Relaxed structures: TaRuN

In TaRuN, one N atom in 8 was replaced by C, O or As. All runs used one cell of 24 atoms, in which the atoms and the lattice relaxed.

TaRuN (P4/nmm), relaxed in r2SCAN (VASP):
{"group": "P4/nmm", "origin": 2, "cell": {"a": 3.008, "c": 7.961}, "sites": [["N", "2c", 0.25, 0.25, 0.6169], ["Ru", "2c", 0.25, 0.25, 0.8845], ["Ta", "2c", 0.25, 0.25, 0.3325]]}

C substituting for N in TaRuN (P4/nmm), 1 in 8, relaxed in PBE (VASP):
{"group": "I4mm", "cell": {"a": 6.07, "c": 15.862}, "sites": [["C", "2a", 0, 0, 0.9347], ["N", "2a", 0, 0, 0.442], ["N", "4b", 0, 0.5, 0.4405], ["N", "8c", 0.2472, 0.2472, 0.56], ["Ru", "2a", 0, 0, 0.3082], ["Ru", "2a", 0, 0, 0.8036], ["Ru", "4b", 0, 0.5, 0.3071], ["Ru", "8c", 0.2348, 0.2348, 0.1936], ["Ta", "2a", 0, 0, 0.075], ["Ta", "2a", 0, 0, 0.5875], ["Ta", "4b", 0, 0.5, 0.0837], ["Ta", "8c", 0.2476, 0.2476, 0.918]]}

O substituting for N in TaRuN (P4/nmm), 1 in 8, relaxed in PBE (VASP):
{"group": "I4mm", "cell": {"a": 6.001, "c": 16.263}, "sites": [["N", "2a", 0, 0, 0.9345], ["N", "4b", 0, 0.5, 0.4393], ["N", "8c", 0.2486, 0.2486, 0.558], ["O", "2a", 0, 0, 0.4656], ["Ru", "2a", 0, 0, 0.3], ["Ru", "2a", 0, 0, 0.8041], ["Ru", "4b", 0, 0.5, 0.3064], ["Ru", "8c", 0.2335, 0.2335, 0.1928], ["Ta", "2a", 0, 0, 0.0776], ["Ta", "2a", 0, 0, 0.5963], ["Ta", "4b", 0, 0.5, 0.0822], ["Ta", "8c", 0.2477, 0.2477, 0.4158]]}

As substituting for N in TaRuN (P4/nmm), 1 in 8, relaxed in PBE (VASP):
{"group": "I4mm", "cell": {"a": 5.935, "c": 19.833}, "sites": [["As", "2a", 0, 0, 0.9741], ["N", "2a", 0, 0, 0.3875], ["N", "4b", 0, 0.5, 0.3975], ["N", "8c", 0.2491, 0.2491, 0.596], ["Ru", "2a", 0, 0, 0.2844], ["Ru", "2a", 0, 0, 0.7974], ["Ru", "4b", 0, 0.5, 0.2918], ["Ru", "8c", 0.2475, 0.2475, 0.7029], ["Ta", "2a", 0, 0, 0.1101], ["Ta", "2a", 0, 0, 0.6054], ["Ta", "4b", 0, 0.5, 0.1097], ["Ta", "8c", 0.2487, 0.2487, 0.8868]]}

As substituting for N in TaRuN (P4/nmm), 1 in 8, relaxed in r2SCAN (VASP):
{"group": "I4mm", "cell": {"a": 5.911, "c": 19.699}, "sites": [["As", "2a", 0, 0, 0.4738], ["N", "2a", 0, 0, 0.8875], ["N", "4b", 0, 0.5, 0.3979], ["N", "8c", 0.2489, 0.2489, 0.0956], ["Ru", "2a", 0, 0, 0.2977], ["Ru", "2a", 0, 0, 0.7841], ["Ru", "4b", 0, 0.5, 0.292], ["Ru", "8c", 0.2472, 0.2472, 0.2029], ["Ta", "2a", 0, 0, 0.1053], ["Ta", "2a", 0, 0, 0.6101], ["Ta", "4b", 0, 0.5, 0.1102], ["Ta", "8c", 0.2483, 0.2483, 0.3867]]}
